Relaxed structures: TaWMo2Se8

Biaxial strain was applied to TaWMo2Se8 in the (0001) plane. Positive strain is tensile. The atoms and the rest of the lattice relaxed, so that the only stress is the imposed one.

TaWMo2Se8 (P-6m2), -3% biaxial strain in the (0001) plane, relaxed in r2SCAN+rVV10 (VASP):
{"group": "P-6m2", "cell": {"a": 3.247, "c": 26.46}, "sites": [["Mo", "2i", "2/3", "1/3", 0.2497], ["Se", "2g", 0, 0, 0.1862], ["Se", "2g", 0, 0, 0.3132], ["Se", "2i", "2/3", "1/3", 0.0656], ["Se", "2i", "2/3", "1/3", 0.4362], ["Ta", "1a", 0, 0, 0], ["W", "1b", 0, 0, 0.5]]}

TaWMo2Se8 (P-6m2), -3% biaxial strain in the (0001) plane, relaxed in rev-vdW-DF2 (VASP):
{"group": "P-6m2", "cell": {"a": 3.241, "c": 26.309}, "sites": [["Mo", "2i", "2/3", "1/3", 0.2496], ["Se", "2g", 0, 0, 0.185], ["Se", "2g", 0, 0, 0.3143], ["Se", "2i", "2/3", "1/3", 0.0668], ["Se", "2i", "2/3", "1/3", 0.435], ["Ta", "1a", 0, 0, 0], ["W", "1b", 0, 0, 0.5]]}

TaWMo2Se8 (P-6m2), -1.5% biaxial strain in the (0001) plane, relaxed in r2SCAN+rVV10 (VASP):
{"group": "P-6m2", "cell": {"a": 3.297, "c": 26.291}, "sites": [["Mo", "2i", "2/3", "1/3", 0.2501], ["Se", "2g", 0, 0, 0.1868], ["Se", "2g", 0, 0, 0.3134], ["Se", "2i", "2/3", "1/3", 0.0653], ["Se", "2i", "2/3", "1/3", 0.4365], ["Ta", "1a", 0, 0, 0], ["W", "1b", 0, 0, 0.5]]}

TaWMo2Se8 (P-6m2), -1.5% biaxial strain in the (0001) plane, relaxed in rev-vdW-DF2 (VASP):
{"group": "P-6m2", "cell": {"a": 3.291, "c": 26.133}, "sites": [["Mo", "2i", "2/3", "1/3", 0.25], ["Se", "2g", 0, 0, 0.1857], ["Se", "2g", 0, 0, 0.3143], ["Se", "2i", "2/3", "1/3", 0.0665], ["Se", "2i", "2/3", "1/3", 0.4353], ["Ta", "1a", 0, 0, 0], ["W", "1b", 0, 0, 0.5]]}

TaWMo2Se8 (P-6m2), +1.5% biaxial strain in the (0001) plane, relaxed in r2SCAN+rVV10 (VASP):
{"group": "P-6m2", "cell": {"a": 3.397, "c": 25.964}, "sites": [["Mo", "2i", "2/3", "1/3", 0.2507], ["Se", "2g", 0, 0, 0.1878], ["Se", "2g", 0, 0, 0.3134], ["Se", "2i", "2/3", "1/3", 0.0648], ["Se", "2i", "2/3", "1/3", 0.437], ["Ta", "1a", 0, 0, 0], ["W", "1b", 0, 0, 0.5]]}

TaWMo2Se8 (P-6m2), +1.5% biaxial strain in the (0001) plane, relaxed in rev-vdW-DF2 (VASP):
{"group": "P-6m2", "cell": {"a": 3.391, "c": 25.797}, "sites": [["Mo", "2i", "2/3", "1/3", 0.2505], ["Se", "2g", 0, 0, 0.1867], ["Se", "2g", 0, 0, 0.3143], ["Se", "2i", "2/3", "1/3", 0.066], ["Se", "2i", "2/3", "1/3", 0.4359], ["Ta", "1a", 0, 0, 0], ["W", "1b", 0, 0, 0.5]]}

TaWMo2Se8 (P-6m2), +3% biaxial strain in the (0001) plane, relaxed in r2SCAN+rVV10 (VASP):
{"group": "P-6m2", "cell": {"a": 3.447, "c": 25.806}, "sites": [["Mo", "2i", "2/3", "1/3", 0.2508], ["Se", "2g", 0, 0, 0.1882], ["Se", "2g", 0, 0, 0.3133], ["Se", "2i", "2/3", "1/3", 0.0645], ["Se", "2i", "2/3", "1/3", 0.4373], ["Ta", "1a", 0, 0, 0], ["W", "1b", 0, 0, 0.5]]}

TaWMo2Se8 (P-6m2), +3% biaxial strain in the (0001) plane, relaxed in rev-vdW-DF2 (VASP):
{"group": "P-6m2", "cell": {"a": 3.441, "c": 25.637}, "sites": [["Mo", "2i", "2/3", "1/3", 0.2507], ["Se", "2g", 0, 0, 0.187], ["Se", "2g", 0, 0, 0.3142], ["Se", "2i", "2/3", "1/3", 0.0657], ["Se", "2i", "2/3", "1/3", 0.4361], ["Ta", "1a", 0, 0, 0], ["W", "1b", 0, 0, 0.5]]}

TaWMo2Se8 (P-6m2), +3% biaxial strain in the (0001) plane, other dimensions held, relaxed in r2SCAN+rVV10 (VASP):
{"group": "P-6m2", "cell": {"a": 3.447, "c": 26.126}, "sites": [["Mo", "2i", "2/3", "1/3", 0.2507], ["Se", "2g", 0, 0, 0.1888], ["Se", "2g", 0, 0, 0.3125], ["Se", "2i", "2/3", "1/3", 0.0638], ["Se", "2i", "2/3", "1/3", 0.438], ["Ta", "1a", 0, 0, 0], ["W", "1b", 0, 0, 0.5]]}

TaWMo2Se8 (P-6m2), +3% biaxial strain in the (0001) plane, other dimensions held, relaxed in rev-vdW-DF2 (VASP):
{"group": "P-6m2", "cell": {"a": 3.441, "c": 25.959}, "sites": [["Mo", "2i", "2/3", "1/3", 0.2505], ["Se", "2g", 0, 0, 0.1876], ["Se", "2g", 0, 0, 0.3134], ["Se", "2i", "2/3", "1/3", 0.065], ["Se", "2i", "2/3", "1/3", 0.4369], ["Ta", "1a", 0, 0, 0], ["W", "1b", 0, 0, 0.5]]}
